Hf3Ti3Ni4Zn2 (I4/mmm)

This crystal was derived from Ti3Ni2Zn (P4/mmm) by replacing 50% of the Ti by Hf in an ordered pattern.

Method
Structure relaxed by r2SCAN in the program VASP. Also run on that structure: GAM (VASP). Relaxed separately: the machine-learned potential PET-OMat-S.

Computing times, on virtual CPUs of a shared Intel Xeon server
Method | k-points | One run
r2SCAN (VASP) | 8×8×8 | 4 min on 16 CPUs
GAM (VASP) | 8×8×8 | 9.7 min on 2 CPUs
PET-OMat-S | n/a | under 1 s on 1 CPU
One run is the wall time to compute the 12-atom cell from scratch, at fixed geometry with those k-points, plus any analysis of its bands, orbitals and charges, which differs between methods.

A machine-learned potential finds that this structure, once disturbed, distorts and gains at least 20 meV per atom. The properties listed below are for a state with no moment on Ni. GAM is a nonseparable gradient functional of the Minnesota family, made for molecules, including those with transition metals. The density of states is a broadened average over interpolated bands, and can be 20% or more from the value at the Fermi level itself.

Structure
The crystal is tetragonal (I4/mmm). Its primitive cell in fractional coordinates:
a, b, c = 4.38, 4.38, 9.999 Å; α, β, γ = 77.35°, 102.65°, 90°
Hf 0 0 0
Hf 0.3401 0.6599 0.6801
Hf 0.6599 0.3401 0.3199
Ti 0.5 0.5 0
Ti 0.8401 0.1599 0.6801
Ti 0.1599 0.8401 0.3199
Ni 0.4187 0.0813 0.8375
Ni 0.9187 0.5813 0.8375
Ni 0.0813 0.4187 0.1625
Ni 0.5813 0.9187 0.1625
Zn 0.25 0.25 0.5
Zn 0.75 0.75 0.5

Stability
At 0 K, PET-OMat-S finds it unstable, with imaginary vibration at the zone centre (down to 58i cm⁻¹).

Properties
Method | Formation energy (eV/atom) | Volume per atom (Å³) | Density of states within 0.4 eV of E_F (states/eV per atom)
r2SCAN | −0.294 | 15.20 | 1.08
PET-OMat-S | −0.307 | 15.48 | n/a
GAM | n/a | n/a | 1.19

It has no band gap in r2SCAN, and the states at the Fermi level are mainly Ti d and Ni d.